Crystal record: CaAgSb (F-43m)

The starting structure is a calculated one from the Alexandria database (agm003160333).

How was it computed?
We optimised the atoms and lattice with plane-wave r2SCAN in VASP, keeping the symmetry. We then ran the hybrid HSE06 (PySCF) on the result.

Computing times, on virtual CPUs of a shared Intel Xeon server
Method | k-points | One run
r2SCAN (VASP) | 8×8×8 | not given
r2SCAN (GPAW) | 8×8×8 | 84 s on 2 CPUs
r2SCAN+D3(BJ) (GPAW) | 8×8×8 | 1.7 min on 2 CPUs
TASK (VASP) | 8×8×8 | not given
M05-2X (VASP) | 5×5×5 | not given
HSE06 (PySCF) | 5×5×5 | not given
RPA@r2SCAN (VASP) | n/a | not given
One run is the wall time to compute the 3-atom cell from scratch, at fixed geometry with those k-points, plus any analysis of its bands, orbitals and charges, which differs between methods. The RPA's time for a cell covers about twenty starts of its program, on the primitive cell and several k-meshes, which count as one run.

Spin-orbit coupling is left out of the gap, though the crystal holds Sb. A mobility here is the drift mobility that phonons alone allow, with no impurities, defects or alloy disorder; a Hall mobility can be 0.6 to 2 times that. It is from the Boltzmann equation at the r2SCAN geometry, with bands fitted to a separate HSE06 run and spin–orbit coupling added. The phonons and couplings are PBEsol's, as the program for them takes no meta-GGA. The phonons are adjusted to match the speeds of sound and zone-centre vibrations of r2SCAN (VASP), and PBEsol's permittivity is lowered by a rule tuned to measured ones. In tests with r2SCAN the mobility was 0.7 to 1.2 times the highest measured one for the purest crystals (Si, Ge, GaAs and InP). Across 33 crystals this ratio was typically 1.3, as it was with PBEsol, and between 0.8 and 5 in four cases out of five. A change of under about 10% can be numerical.

Where are the atoms?
Cubic, F-43m (No. 216), with a = 6.798 Å
Ca 4a (0, 0, 0)
Ag 4c (1/4, 1/4, 1/4)
Sb 4b (0, 0, 1/2)

What is known of its stability?
At 0 K, r2SCAN finds no imaginary vibration at the zone centre. The RPA's numerical error is about 5 meV per atom in a crystal with a clear gap and 15 in one without, or at times three times that, so it doesn't resolve smaller differences. In RPA@r2SCAN (VASP), at the r2SCAN geometry, this crystal's formation energy from the elements is −0.689 eV/atom.

What does the calculation predict?
Property | r2SCAN | HSE06
Band gap (eV) | 0.33 | 0.54
Formation energy (eV/atom) | −0.746 | n/a
Volume per atom (Å³) | 26.18 | n/a
Electron mobility at 300 K (mean over directions), in cm²/(V s) | 127 | n/a

In r2SCAN the gap is indirect; the valence edge is mainly Sb p and Ag d; the conduction edge is mainly Ca d, Ag s and Ag d. M05-2X typically makes a semiconductor's gap 2.1 eV too wide. The hybrid M05-2X in the program VASP disagrees on the band gap, giving 2.66 eV. All-electron PBEsol in the program FLEUR disagrees on the band gap, giving 0.07 eV.

What has been measured?
A sample of this composition has been made, with a cell that fits Pnma (Świątek, 2025).